Crystal record: CoNiCu2Al4 (P4/mmm)

CoNiCu2Al4 was built from CoCuAl2 (P4/mmm; itself made from NiAl by substitution) by making a 1 + 1 superlattice of Co and Ni (001) planes.

The geometry is from PBE (VASP, 500 eV cutoff) under symmetry constraints. Single-point runs followed with r2SCAN (VASP). Values from the machine-learned potential PET-OMat-S follow a separate relaxation.

Computing times, on virtual CPUs of a shared server
Method | k-points | One run
PBE (VASP) | 14×14×3 | 2.3 min on 4 CPUs
r2SCAN (VASP) | 14×14×3 | 6.6 min on 8 CPUs
PET-OMat-S | n/a | under 1 s on 1 CPU
One run is the wall time to compute the 8-atom cell from scratch, at fixed geometry with those k-points, plus any analysis of its bands, orbitals and charges, which differs between methods.

The density of states is a broadened average over interpolated bands, and can be 20% or more from the value at the Fermi level itself. Bulk CoNiCu2Al4 (1 + 1 superlattice) was computed with parallel spins. At its relaxed geometry under PBE, one antiparallel start ends about 35 meV per magnetic atom higher, and no other order was tried.

The crystal is tetragonal (P4/mmm). Its primitive cell in extended XYZ format, in Å:
8
Lattice="2.907 0 0 0 2.907 0 0 0 11.918" pbc="T T T"
Al 1.454 1.454 1.551
Al 1.454 1.454 7.555
Al 1.454 1.454 4.408
Al 1.454 1.454 10.322
Ni 0 0 2.979
Co 0 0 8.938
Cu 0 0 11.9
Cu 0 0 5.977

Property | PBE | PET-OMat-S | r2SCAN
Formation energy (eV/atom) | −0.433 | −0.429 | n/a
Spin moment per atom (μB) | 0.06 | n/a | 0.07
Volume per atom (Å³) | 12.59 | 12.50 | n/a
Bulk modulus (GPa) | n/a | 138 | n/a
Density of states within 0.4 eV of E_F (states/eV per atom) | 0.31 | n/a | 0.25

It has no band gap in PBE. The force field EAM has no result, as it relaxes the crystal to another structure.

At 0 K, PET-OMat-S finds no imaginary vibration in a supercell of 32 atoms.